Relaxed structures: In3GaO6

In In3GaO6, every Ga atom was replaced by Sc, Ti, V or Y. Each began in the structure of In3GaO6, and the atoms and the lattice relaxed within its symmetry.

In3GaO6 (R3), relaxed in PBEsol (Quantum ESPRESSO):
{"group": "R3", "cell": {"a": 5.379, "c": 14.191}, "sites": [["Ga", "3a", 0, 0, 0.8526], ["In", "3a", 0, 0, 0.142], ["In", "3a", 0, 0, 0.3581], ["In", "3a", 0, 0, 0.6381], ["O", "9b", 0.0394, 0.3444, 0.9158], ["O", "9b", 0.0507, 0.6737, 0.4206]]}

ScIn3O6 (R3), relaxed in PBEsol (Quantum ESPRESSO):
{"group": "R3", "cell": {"a": 5.448, "c": 14.457}, "sites": [["In", "3a", 0, 0, 0.1421], ["In", "3a", 0, 0, 0.3564], ["In", "3a", 0, 0, 0.6413], ["O", "9b", 0.0374, 0.3589, 0.9167], ["O", "9b", 0.0428, 0.6709, 0.4184], ["Sc", "3a", 0, 0, 0.855]]}

TiIn3O6 (R3), spin-polarized, relaxed in PBEsol (Quantum ESPRESSO):
{"group": "R3", "cell": {"a": 5.448, "c": 14.245}, "sites": [["In", "3a", 0, 0, 0.3632], ["In", "3a", 0, 0, 0.6395], ["In", "3a", 0, 0, 0.8606], ["O", "9b", 0.0048, 0.3765, 0.4175], ["O", "9b", 0.0056, 0.7195, 0.2461], ["Ti", "3a", 0, 0, 0.146]]}

YIn3O6 (R3), relaxed in PBEsol (Quantum ESPRESSO):
{"group": "R3", "cell": {"a": 5.558, "c": 14.668}, "sites": [["In", "3a", 0, 0, 0.1423], ["In", "3a", 0, 0, 0.3559], ["In", "3a", 0, 0, 0.6445], ["O", "9b", 0.0019, 0.7012, 0.7486], ["O", "9b", 0.0151, 0.2987, 0.2502], ["Y", "3a", 0, 0, 0.861]]}

ScIn3O6 (R3), held on the lattice of In3GaO6, relaxed in PBEsol (Quantum ESPRESSO):
{"group": "R3", "cell": {"a": 5.379, "c": 14.19}, "sites": [["In", "3a", 0, 0, 0.3597], ["In", "3a", 0, 0, 0.6428], ["In", "3a", 0, 0, 0.8588], ["O", "9b", 0.0043, 0.7101, 0.2482], ["O", "9b", 0.0122, 0.3072, 0.7499], ["Sc", "3a", 0, 0, 0.1443]]}
